Crystal record: Mg3La4Sc (P4/mmm)

The starting structure is a calculated one from the Alexandria database (agm005995082).

We optimised the atoms and lattice with plane-wave r2SCAN, keeping the symmetry. We then ran the hybrid HSE06 on the result. For comparison we relaxed it with PBEsol and the machine-learned potential PET-OMat-S.

Computing times, on virtual CPUs of a shared AMD EPYC server
Method | k-points | One run
r2SCAN | 10×10×3 | 72 s on 1 CPU
PBEsol | 10×10×3 | 46 s on 1 CPU
r2SCAN+D3(BJ)-ATM | 10×10×3 | 45 s on 1 CPU
HSE06 | 10×10×3 | 64 s on 8 CPUs
HSE12s | 10×10×3 | 67 s on 8 CPUs
PET-OMat-S | n/a | under 1 s on 1 CPU
One run is the wall time to compute the 8-atom cell from scratch, at fixed geometry with those k-points, plus any analysis of its bands, orbitals and charges, which differs between methods.

HSE06 tends to make a metal's bands too wide and its moments too large, so a GGA is often nearer to measurement. The density of states is a broadened average over interpolated bands, and can be 20% or more from the value at the Fermi level itself.

The crystal is tetragonal (P4/mmm). Its primitive cell in POSCAR format:
Mg3La4Sc
1.0
3.9505 0 0
0 3.9505 0
0 0 16.1199
Mg Sc La
3 1 4
Direct
0.5 0.5 0.5
0.5 0.5 0.25
0.5 0.5 0.75
0.5 0.5 0
0 0 0.1278
0 0 0.8722
0 0 0.3753
0 0 0.6247

At 0 K, PBEsol finds no imaginary vibration at the zone centre, though PET-OMat-S finds a vibration that is very soft or unstable.

Property | r2SCAN | HSE06 | PBEsol | PET-OMat-S
Formation energy (eV/atom) | −0.073 | n/a | −0.042 | −0.056
Volume per atom (Å³) | 31.45 | n/a | 29.76 | 31.48
Bulk modulus (GPa) | n/a | n/a | 37 | 33
Density of states at E_F (states/eV per atom) | 1.12 | 0.85 | 1.17 | n/a
Shear modulus (GPa) | n/a | n/a | 20 | 16
Debye temperature from elasticity (K) | n/a | n/a | 222 | 199
Highest phonon at Γ (cm⁻¹) | n/a | n/a | 205 | 195

It has no band gap in r2SCAN. It has none in HSE06 or HSE12s either.